Relaxed structures: LaSi

In LaSi, a fraction x of the La atoms was replaced by Y. Every composition used one cell of 8 atoms with 4 of these sites, and the atoms and the lattice relaxed.

LaSi (Cmcm), relaxed in r2SCAN (our DFT code):
{"group": "Cmcm", "cell": {"a": 4.611, "b": 13.435, "c": 6.657}, "sites": [["La", "4c", 0, 0.0515, 0.75], ["La", "4c", 0, 0.2247, 0.25], ["Si", "8f", 0, 0.4088, 0.5638]]}

LaSi (Cmcm), relaxed in PBEsol (our DFT code):
{"group": "Cmcm", "cell": {"a": 4.531, "b": 13.202, "c": 6.592}, "sites": [["La", "4c", 0, 0.0527, 0.75], ["La", "4c", 0, 0.2253, 0.25], ["Si", "8f", 0, 0.4087, 0.5626]]}

LaSi (Cmcm), relaxed in LDA (VASP):
{"group": "Cmcm", "cell": {"a": 4.501, "b": 13.081, "c": 6.565}, "sites": [["La", "4c", 0, 0.0534, 0.75], ["La", "4c", 0, 0.2258, 0.25], ["Si", "8f", 0, 0.4085, 0.5629]]}

LaSi (Cmcm), relaxed in rMS-RPBEl (VASP):
{"group": "Cmcm", "cell": {"a": 4.592, "b": 13.41, "c": 6.64}, "sites": [["La", "4c", 0, 0.0516, 0.75], ["La", "4c", 0, 0.2239, 0.25], ["Si", "8f", 0, 0.4097, 0.5627]]}

LaSi (Cmcm), relaxed in r2SCAN+D3(BJ) (our DFT code):
{"group": "Cmcm", "cell": {"a": 4.586, "b": 13.309, "c": 6.63}, "sites": [["La", "4c", 0, 0.0523, 0.75], ["La", "4c", 0, 0.2251, 0.25], ["Si", "8f", 0, 0.4086, 0.5639]]}

LaSi (Cmcm), relaxed in HISS+SOC (our DFT code):
{"group": "Cmcm", "cell": {"a": 4.591, "b": 13.457, "c": 6.617}, "sites": [["La", "4c", 0, 0.051, 0.75], ["La", "4c", 0, 0.2241, 0.25], ["Si", "8f", 0, 0.4094, 0.5632]]}

LaSi (Cmcm), relaxed in HSE06 (our DFT code):
{"group": "Cmcm", "cell": {"a": 4.582, "b": 13.453, "c": 6.626}, "sites": [["La", "4c", 0, 0.051, 0.75], ["La", "4c", 0, 0.2245, 0.25], ["Si", "8f", 0, 0.4088, 0.5628]]}

La3YSi4 (Amm2), relaxed in PBEsol (our DFT code):
{"group": "Amm2", "cell": {"a": 6.49, "b": 4.412, "c": 13.346}, "sites": [["La", "2a", 0, 0, 0.2253], ["La", "2a", 0, 0, 0.9479], ["La", "2b", 0.5, 0, 0.7745], ["Si", "4c", 0.1956, 0, 0.5908], ["Si", "4c", 0.3138, 0, 0.4115], ["Y", "2b", 0.5, 0, 0.0478]]}

La3YSi4 (Amm2), relaxed in HISS+SOC (our DFT code):
{"group": "Amm2", "cell": {"a": 6.515, "b": 4.482, "c": 13.509}, "sites": [["La", "2a", 0, 0, 0.2235], ["La", "2a", 0, 0, 0.9489], ["La", "2b", 0.5, 0, 0.7756], ["Si", "4c", 0.1952, 0, 0.5902], ["Si", "4c", 0.3147, 0, 0.4123], ["Y", "2b", 0.5, 0, 0.047]]}

LaYSi2 (Amm2), relaxed in r2SCAN (our DFT code):
{"group": "Amm2", "cell": {"a": 6.499, "b": 4.469, "c": 13.191}, "sites": [["La", "2a", 0, 0, 0.2251], ["La", "2b", 0.5, 0, 0.0517], ["Si", "4c", 0.1881, 0, 0.5912], ["Si", "4c", 0.3081, 0, 0.4048], ["Y", "2a", 0, 0, 0.9517], ["Y", "2b", 0.5, 0, 0.7793]]}

LaYSi2 (Amm2), relaxed in PBEsol (our DFT code):
{"group": "Amm2", "cell": {"a": 6.436, "b": 4.402, "c": 13.012}, "sites": [["La", "2a", 0, 0, 0.2255], ["La", "2b", 0.5, 0, 0.0519], ["Si", "4c", 0.1895, 0, 0.5918], ["Si", "4c", 0.3072, 0, 0.4049], ["Y", "2a", 0, 0, 0.9509], ["Y", "2b", 0.5, 0, 0.7781]]}

LaYSi2 (Amm2), relaxed in LDA (VASP):
{"group": "Amm2", "cell": {"a": 6.401, "b": 4.373, "c": 12.914}, "sites": [["La", "2a", 0, 0, 0.2259], ["La", "2b", 0.5, 0, 0.0521], ["Si", "4c", 0.1896, 0, 0.592], ["Si", "4c", 0.3071, 0, 0.4047], ["Y", "2a", 0, 0, 0.9508], ["Y", "2b", 0.5, 0, 0.7779]]}

LaYSi2 (Amm2), relaxed in rMS-RPBEl (VASP):
{"group": "Amm2", "cell": {"a": 6.491, "b": 4.467, "c": 13.186}, "sites": [["La", "2a", 0, 0, 0.2244], ["La", "2b", 0.5, 0, 0.0514], ["Si", "4c", 0.1892, 0, 0.5911], ["Si", "4c", 0.3075, 0, 0.4058], ["Y", "2a", 0, 0, 0.9513], ["Y", "2b", 0.5, 0, 0.7789]]}

LaYSi2 (Amm2), relaxed in r2SCAN+D3(BJ) (our DFT code):
{"group": "Amm2", "cell": {"a": 6.465, "b": 4.447, "c": 13.101}, "sites": [["La", "2a", 0, 0, 0.2253], ["La", "2b", 0.5, 0, 0.0521], ["Si", "4c", 0.1882, 0, 0.5914], ["Si", "4c", 0.3081, 0, 0.4047], ["Y", "2a", 0, 0, 0.9514], ["Y", "2b", 0.5, 0, 0.779]]}

LaYSi2 (Amm2), relaxed in HISS+SOC (our DFT code):
{"group": "Amm2", "cell": {"a": 6.461, "b": 4.454, "c": 13.167}, "sites": [["La", "2a", 0, 0, 0.2246], ["La", "2b", 0.5, 0, 0.0516], ["Si", "4c", 0.1885, 0, 0.5911], ["Si", "4c", 0.3078, 0, 0.4053], ["Y", "2a", 0, 0, 0.9516], ["Y", "2b", 0.5, 0, 0.7794]]}

LaYSi2 (Amm2), relaxed in HSE06 (our DFT code):
{"group": "Amm2", "cell": {"a": 6.473, "b": 4.449, "c": 13.173}, "sites": [["La", "2a", 0, 0, 0.225], ["La", "2b", 0.5, 0, 0.0514], ["Si", "4c", 0.1892, 0, 0.5918], ["Si", "4c", 0.3075, 0, 0.4049], ["Y", "2a", 0, 0, 0.9515], ["Y", "2b", 0.5, 0, 0.7788]]}

LaY3Si4 (Amm2), relaxed in PBEsol (our DFT code):
{"group": "Amm2", "cell": {"a": 6.401, "b": 4.367, "c": 12.591}, "sites": [["La", "2b", 0.5, 0, 0.0539], ["Si", "4c", 0.1882, 0, 0.5972], ["Si", "4c", 0.3028, 0, 0.4008], ["Y", "2a", 0, 0, 0.2237], ["Y", "2a", 0, 0, 0.9494], ["Y", "2b", 0.5, 0, 0.7769]]}

LaY3Si4 (Amm2), relaxed in HISS+SOC (our DFT code):
{"group": "Amm2", "cell": {"a": 6.423, "b": 4.411, "c": 12.721}, "sites": [["La", "2b", 0.5, 0, 0.0535], ["Si", "4c", 0.1872, 0, 0.5971], ["Si", "4c", 0.303, 0, 0.4011], ["Y", "2a", 0, 0, 0.2229], ["Y", "2a", 0, 0, 0.9496], ["Y", "2b", 0.5, 0, 0.7777]]}

YSi (Cmcm), relaxed in r2SCAN (our DFT code):
{"group": "Cmcm", "cell": {"a": 4.309, "b": 12.805, "c": 6.325}, "sites": [["Si", "8f", 0, 0.4038, 0.5557], ["Y", "4c", 0, 0.0496, 0.75], ["Y", "4c", 0, 0.2235, 0.25]]}

YSi (Cmcm), relaxed in PBEsol (our DFT code):
{"group": "Cmcm", "cell": {"a": 4.249, "b": 12.665, "c": 6.277}, "sites": [["Si", "8f", 0, 0.4035, 0.5549], ["Y", "4c", 0, 0.0499, 0.75], ["Y", "4c", 0, 0.2241, 0.25]]}

YSi (Cmcm), relaxed in r2SCAN+D3(BJ) (our DFT code):
{"group": "Cmcm", "cell": {"a": 4.285, "b": 12.735, "c": 6.295}, "sites": [["Si", "8f", 0, 0.4037, 0.5558], ["Y", "4c", 0, 0.0499, 0.75], ["Y", "4c", 0, 0.2238, 0.25]]}

YSi (Cmcm), relaxed in HISS+SOC (our DFT code):
{"group": "Cmcm", "cell": {"a": 4.293, "b": 12.784, "c": 6.284}, "sites": [["Si", "8f", 0, 0.4041, 0.5551], ["Y", "4c", 0, 0.0498, 0.75], ["Y", "4c", 0, 0.2233, 0.25]]}

YSi (Cmcm), relaxed in HSE06 (our DFT code):
{"group": "Cmcm", "cell": {"a": 4.292, "b": 12.801, "c": 6.3}, "sites": [["Si", "8f", 0, 0.4037, 0.5548], ["Y", "4c", 0, 0.0497, 0.75], ["Y", "4c", 0, 0.2235, 0.25]]}

YSi (Cmcm), relaxed in LDA (CP2K):
{"group": "Cmcm", "cell": {"a": 4.211, "b": 12.547, "c": 6.223}, "sites": [["Si", "8f", 0, 0.4031, 0.5548], ["Y", "4c", 0, 0.0503, 0.75], ["Y", "4c", 0, 0.2242, 0.25]]}
